Relaxed structures: Fe5Ni3

The amount of Mo in Fe5Ni3 was varied, by putting it in place of one Fe atom (site 2 of 5) in cells of 32 and 8 atoms. In each cell the atoms and the lattice relaxed.

Fe5Ni3 (R3m), spin-polarized, relaxed in r2SCAN:
{"group": "R3m", "cell": {"a": 2.53, "c": 49.639}, "sites": [["Fe", "3a", 0, 0, 0.002], ["Fe", "3a", 0, 0, 0.2492], ["Fe", "3a", 0, 0, 0.6256], ["Fe", "3a", 0, 0, 0.7508], ["Fe", "3a", 0, 0, 0.8727], ["Ni", "3a", 0, 0, 0.1247], ["Ni", "3a", 0, 0, 0.3762], ["Ni", "3a", 0, 0, 0.4989]]}

Fe5Ni3 (R3m), spin-polarized, relaxed in PBEsol (doubtful):
{"group": "R3m", "cell": {"a": 2.44, "c": 48.244}, "sites": [["Fe", "3a", 0, 0, 0.2505], ["Fe", "3a", 0, 0, 0.6244], ["Fe", "3a", 0, 0, 0.75], ["Fe", "3a", 0, 0, 0.876], ["Fe", "3a", 0, 0, 0.9986], ["Ni", "3a", 0, 0, 0.1253], ["Ni", "3a", 0, 0, 0.3743], ["Ni", "3a", 0, 0, 0.5009]]}

Mo substituting for Fe (site 2 of 5) in Fe5Ni3 (R3m), 5% Mo, spin-polarized, relaxed in r2SCAN (doubtful):
{"group": "R3m", "cell": {"a": 5.07, "c": 49.875}, "sites": [["Fe", "3a", 0, 0, 0.1255], ["Fe", "3a", 0, 0, 0.3728], ["Fe", "3a", 0, 0, 0.501], ["Fe", "3a", 0, 0, 0.749], ["Fe", "9b", 0.0001, 0.5, 0.7491], ["Fe", "9b", 0.0003, 0.5001, 0.3728], ["Fe", "9b", 0.0003, 0.5001, 0.2508], ["Fe", "9b", 0.0004, 0.5002, 0.5018], ["Fe", "9b", 0.1672, 0.3343, 0.4586], ["Mo", "3a", 0, 0, 0.2511], ["Ni", "3a", 0, 0, 0.6247], ["Ni", "3a", 0, 0, 0.8762], ["Ni", "3a", 0, 0, 0.9998], ["Ni", "9b", 0.0032, 0.5016, 0.6255], ["Ni", "9b", 0.1667, 0.3334, 0.3325], ["Ni", "9b", 0.1684, 0.3367, 0.2088]]}

Mo substituting for Fe (site 2 of 5) in Fe5Ni3 (R3m), 5% Mo, spin-polarized, relaxed in PBEsol:
{"group": "R3m", "cell": {"a": 4.948, "c": 49.566}, "sites": [["Fe", "3a", 0, 0, 0.1254], ["Fe", "3a", 0, 0, 0.3732], ["Fe", "3a", 0, 0, 0.5008], ["Fe", "3a", 0, 0, 0.7493], ["Fe", "9b", 0.0001, 0.5001, 0.7493], ["Fe", "9b", 0.0005, 0.5002, 0.2507], ["Fe", "9b", 0.0006, 0.5003, 0.3733], ["Fe", "9b", 0.0007, 0.5004, 0.5014], ["Fe", "9b", 0.167, 0.334, 0.4586], ["Mo", "3a", 0, 0, 0.2507], ["Ni", "3a", 0, 0, 0.0002], ["Ni", "3a", 0, 0, 0.6247], ["Ni", "3a", 0, 0, 0.8759], ["Ni", "9b", 0.003, 0.5015, 0.6254], ["Ni", "9b", 0.1669, 0.3337, 0.3329], ["Ni", "9b", 0.1682, 0.3365, 0.2085]]}

Mo substituting for Fe (site 2 of 5) in Fe5Ni3 (R3m), 20% Mo, spin-polarized, relaxed in r2SCAN:
8
Lattice="-2.5946 0 0 1.2973 -2.247 0 1.2973 0.749 16.5545" pbc="T T T"
Ni -1.297 -0.749 1.962
Mo 0 -1.498 4.182
Ni 0 0 6.341
Ni 1.297 -0.749 8.341
Fe 0 -1.498 10.297
Fe 0 0 12.38
Fe 1.297 -0.749 14.455
Fe 0 -1.498 16.537

Mo substituting for Fe (site 2 of 5) in Fe5Ni3 (R3m), 20% Mo, spin-polarized, relaxed in PBEsol:
8
Lattice="-2.5496 0 0 1.2748 -2.208 0 1.2748 0.736 16.5166" pbc="T T T"
Ni -1.275 -0.736 1.961
Mo 0 -1.472 4.166
Ni 0 0 6.316
Ni 1.275 -0.736 8.323
Fe 0 -1.472 10.274
Fe 0 0 12.354
Fe 1.275 -0.736 14.427
Fe 0 -1.472 16.502
